Relaxed structures: Cd4MnPd5

In Cd4MnPd5, the spins of the Mn atoms were started parallel, alternating in sign from one plane of Mn to the next, or absent. The atoms, the lattice and the sizes of the moments relaxed in each state.

Cd4MnPd5 (P4/mmm), spins ferromagnetic, relaxed in PBEsol (our DFT code):
{"group": "P4/mmm", "cell": {"a": 2.997, "c": 17.875}, "sites": [["Cd", "2g", 0, 0, 0.1922], ["Cd", "2g", 0, 0, 0.3975], ["Mn", "1a", 0, 0, 0], ["Pd", "1d", 0.5, 0.5, 0.5], ["Pd", "2h", 0.5, 0.5, 0.0875], ["Pd", "2h", 0.5, 0.5, 0.2949]]}

Cd4MnPd5 (P4/mmm), spins ferromagnetic, relaxed in LDA (GPAW):
{"group": "P4/mmm", "cell": {"a": 2.958, "c": 17.689}, "sites": [["Cd", "2g", 0, 0, 0.1922], ["Cd", "2g", 0, 0, 0.3975], ["Mn", "1a", 0, 0, 0], ["Pd", "1d", 0.5, 0.5, 0.5], ["Pd", "2h", 0.5, 0.5, 0.0874], ["Pd", "2h", 0.5, 0.5, 0.2949]]}

Cd4MnPd5 (P4/mmm), spins ferromagnetic, relaxed in HSE06 (our DFT code):
{"group": "P4/mmm", "cell": {"a": 3.061, "c": 17.936}, "sites": [["Cd", "2g", 0, 0, 0.1948], ["Cd", "2g", 0, 0, 0.3983], ["Mn", "1a", 0, 0, 0], ["Pd", "1d", 0.5, 0.5, 0.5], ["Pd", "2h", 0.5, 0.5, 0.0908], ["Pd", "2h", 0.5, 0.5, 0.2966]]}

Cd4MnPd5 (P4/mmm), spins alternating (001) planes, relaxed in PBEsol (our DFT code):
{"group": "P4/mmm", "cell": {"a": 2.998, "c": 17.858}, "sites": [["Cd", "2g", 0, 0, 0.192], ["Cd", "2g", 0, 0, 0.3975], ["Mn", "1a", 0, 0, 0], ["Pd", "1d", 0.5, 0.5, 0.5], ["Pd", "2h", 0.5, 0.5, 0.0872], ["Pd", "2h", 0.5, 0.5, 0.2948]]}

Cd4MnPd5 (P4/mmm), spins alternating (001) planes, relaxed in HSE06 (our DFT code):
{"group": "P4/mmm", "cell": {"a": 3.076, "c": 17.762}, "sites": [["Cd", "2g", 0, 0, 0.1947], ["Cd", "2g", 0, 0, 0.3982], ["Mn", "1a", 0, 0, 0], ["Pd", "1d", 0.5, 0.5, 0.5], ["Pd", "2h", 0.5, 0.5, 0.0907], ["Pd", "2h", 0.5, 0.5, 0.2964]]}

Cd4MnPd5 (started in P4/mmm), spins alternating (100) planes, relaxed in PBEsol (our DFT code):
{"group": "Pmmm", "cell": {"a": 2.959, "b": 2.991, "c": 18.11}, "sites": [["Cd", "2q", 0, 0, 0.1925], ["Cd", "2q", 0, 0, 0.3976], ["Mn", "1a", 0, 0, 0], ["Pd", "1h", 0.5, 0.5, 0.5], ["Pd", "2t", 0.5, 0.5, 0.0879], ["Pd", "2t", 0.5, 0.5, 0.2952]]}

Cd4MnPd5 (started in P4/mmm), spins alternating (100) planes, relaxed in HSE06 (our DFT code):
{"group": "Pmmm", "cell": {"a": 3.046, "b": 3.145, "c": 17.558}, "sites": [["Cd", "2q", 0, 0, 0.1945], ["Cd", "2q", 0, 0, 0.3982], ["Mn", "1a", 0, 0, 0], ["Pd", "1h", 0.5, 0.5, 0.5], ["Pd", "2t", 0.5, 0.5, 0.0908], ["Pd", "2t", 0.5, 0.5, 0.2963]]}

Cd4MnPd5 (P4/mmm), spins alternating (110) planes, relaxed in PBEsol (our DFT code):
{"group": "P4/mmm", "cell": {"a": 2.953, "c": 18.321}, "sites": [["Cd", "2g", 0, 0, 0.1932], ["Cd", "2g", 0, 0, 0.398], ["Mn", "1a", 0, 0, 0], ["Pd", "1d", 0.5, 0.5, 0.5], ["Pd", "2h", 0.5, 0.5, 0.089], ["Pd", "2h", 0.5, 0.5, 0.2957]]}

Cd4MnPd5 (P4/mmm), spins alternating (110) planes, relaxed in HSE06 (our DFT code):
{"group": "P4/mmm", "cell": {"a": 3.028, "c": 18.296}, "sites": [["Cd", "2g", 0, 0, 0.1954], ["Cd", "2g", 0, 0, 0.3986], ["Mn", "1a", 0, 0, 0], ["Pd", "1d", 0.5, 0.5, 0.5], ["Pd", "2h", 0.5, 0.5, 0.0918], ["Pd", "2h", 0.5, 0.5, 0.297]]}

Cd4MnPd5 (P4/mmm), no spin, relaxed in PBEsol (our DFT code):
{"group": "P4/mmm", "cell": {"a": 2.894, "c": 18.685}, "sites": [["Cd", "2g", 0, 0, 0.1906], ["Cd", "2g", 0, 0, 0.397], ["Mn", "1a", 0, 0, 0], ["Pd", "1d", 0.5, 0.5, 0.5], ["Pd", "2h", 0.5, 0.5, 0.0847], ["Pd", "2h", 0.5, 0.5, 0.2941]]}

Cd4MnPd5 (P4/mmm), no spin, relaxed in LDA (GPAW):
{"group": "P4/mmm", "cell": {"a": 2.858, "c": 18.509}, "sites": [["Cd", "2g", 0, 0, 0.1911], ["Cd", "2g", 0, 0, 0.3971], ["Mn", "1a", 0, 0, 0], ["Pd", "1d", 0.5, 0.5, 0.5], ["Pd", "2h", 0.5, 0.5, 0.0852], ["Pd", "2h", 0.5, 0.5, 0.2944]]}
